Mg2HgO3 (Pmmm)

Mg2HgO3 was modelled from Mg2ZnO3 (Pmmm; itself made from MgO by substitution) by replacing Zn by Hg.

Structure relaxed by r2SCAN in the program VASP. Relaxed separately: PBEsol (VASP) and the machine-learned potential PET-OMAD-S.

Computing times, on virtual CPUs of a shared Intel Xeon server
Method | k-points | One run
r2SCAN (VASP) | 11×8×4 | 4.4 min on 6 CPUs
PBEsol (VASP) | 11×8×4 | 4.2 min on 1 CPU
TASK (VASP) | 11×8×4 | 7.8 min on 2 CPUs
HSE06 (VASP) | 10×8×4 | 56 min on 16 CPUs
PET-OMAD-S | n/a | under 1 s on 1 CPU
One run is the wall time to compute the 12-atom cell from scratch, at fixed geometry with those k-points, plus any analysis of its bands, orbitals and charges, which differs between methods. HSE06 (VASP) takes its exact exchange from every second k-point along each axis.

A machine-learned potential finds that this structure, once disturbed, distorts and gains at least 34 meV per atom. The density of states is a broadened average over interpolated bands, and can be 20% or more from the value at the Fermi level itself.

data_Mg2HgO3
_symmetry_space_group_name_H-M 'Pmmm'
_symmetry_Int_Tables_number 47
_cell_length_a 3.141
_cell_length_b 4.485
_cell_length_c 9.706
_cell_angle_alpha 90
_cell_angle_beta 90
_cell_angle_gamma 90
loop_
_atom_site_label
_atom_site_fract_x
_atom_site_fract_y
_atom_site_fract_z
O1 0 0.5 0.1362
O2 0.5 0 0.3308
O3 0 0.5 0.5
O4 0.5 0 0
Mg1 0 0 0.1533
Mg2 0.5 0.5 0
Mg3 0 0 0.5
Hg1 0.5 0.5 0.3216

At 0 K, PBEsol finds it unstable, with imaginary vibration at the zone centre (down to 47i cm⁻¹).

Property | Method and value
Formation energy (eV/atom) | r2SCAN gives −1.914, PBEsol gives −1.801
Volume per atom (Å³) | r2SCAN gives 11.40, PBEsol gives 11.38, PET-OMAD-S gives 11.31
Density of states within 0.4 eV of E_F (states/eV per atom) | r2SCAN gives 0.07, PBEsol gives 0.09
Highest phonon at Γ (cm⁻¹) | PBEsol gives 552, PET-OMAD-S gives 547

It has no band gap in r2SCAN, and the states at the Fermi level are mainly O p and Hg d.